Relaxed structures: Nb2Cr3Fe

In Nb2Cr3Fe, one Nb atom in 8 was replaced by Ti or Mo. All runs used one cell of 24 atoms, in which the atoms and the lattice relaxed.

Nb2Cr3Fe (R-3m), spin-polarized, relaxed in HSE06:
{"group": "R-3m", "cell": {"a": 4.819, "c": 12.448}, "sites": [["Cr", "9d", 0, 0.5, 0.5], ["Fe", "3a", 0, 0, 0], ["Nb", "6c", 0, 0, 0.3789]]}

Ti substituting for Nb in Nb2Cr3Fe (R-3m), 1 in 8, spin-polarized, relaxed in r2SCAN:
{"group": "R3m", "cell": {"a": 9.595, "c": 12.342}, "sites": [["Cr", "9b", 0.0837, 0.1673, 0.1671], ["Cr", "9b", 0.1659, 0.0829, 0.8329], ["Cr", "18c", 0.0008, 0.2497, 0.5], ["Fe", "3a", 0, 0, 0.0004], ["Fe", "9b", 0.1677, 0.3354, 0.333], ["Nb", "3a", 0, 0, 0.379], ["Nb", "9b", 0.0008, 0.5004, 0.3764], ["Nb", "9b", 0.1668, 0.3336, 0.9563], ["Ti", "3a", 0, 0, 0.6238]]}

Ti substituting for Nb in Nb2Cr3Fe (R-3m), 1 in 8, spin-polarized, relaxed in PBEsol:
{"group": "R3m", "cell": {"a": 9.512, "c": 12.076}, "sites": [["Cr", "9b", 0.0833, 0.1666, 0.1666], ["Cr", "9b", 0.1664, 0.0832, 0.8326], ["Cr", "18c", 0.0002, 0.2491, 0.5004], ["Fe", "3a", 0, 0, 0.9999], ["Fe", "9b", 0.1678, 0.3356, 0.3332], ["Nb", "3a", 0, 0, 0.3761], ["Nb", "9b", 0.0015, 0.5007, 0.3737], ["Nb", "9b", 0.1668, 0.3336, 0.9589], ["Ti", "3a", 0, 0, 0.6263]]}

Mo substituting for Nb in Nb2Cr3Fe (R-3m), 1 in 8, spin-polarized, relaxed in r2SCAN:
{"group": "R3m", "cell": {"a": 9.59, "c": 12.326}, "sites": [["Cr", "9b", 0.0836, 0.1673, 0.1664], ["Cr", "9b", 0.167, 0.0835, 0.8327], ["Cr", "18c", 0.0001, 0.2488, 0.5008], ["Fe", "3a", 0, 0, 0.9999], ["Fe", "9b", 0.1671, 0.3341, 0.3336], ["Mo", "3a", 0, 0, 0.6218], ["Nb", "3a", 0, 0, 0.3766], ["Nb", "9b", 0.0006, 0.5003, 0.6229], ["Nb", "9b", 0.0027, 0.5014, 0.3767]]}

Mo substituting for Nb in Nb2Cr3Fe (R-3m), 1 in 8, spin-polarized, relaxed in PBEsol:
{"group": "R3m", "cell": {"a": 9.501, "c": 12.086}, "sites": [["Cr", "9b", 0.0836, 0.1671, 0.1658], ["Cr", "9b", 0.1677, 0.0839, 0.8327], ["Cr", "18c", 0.0853, 0.4182, 0.1677], ["Fe", "3a", 0, 0, 0.9995], ["Fe", "9b", 0.0003, 0.5001, 0.0007], ["Mo", "3a", 0, 0, 0.6228], ["Nb", "3a", 0, 0, 0.3736], ["Nb", "9b", 0.0014, 0.5007, 0.6254], ["Nb", "9b", 0.0052, 0.5026, 0.3748]]}
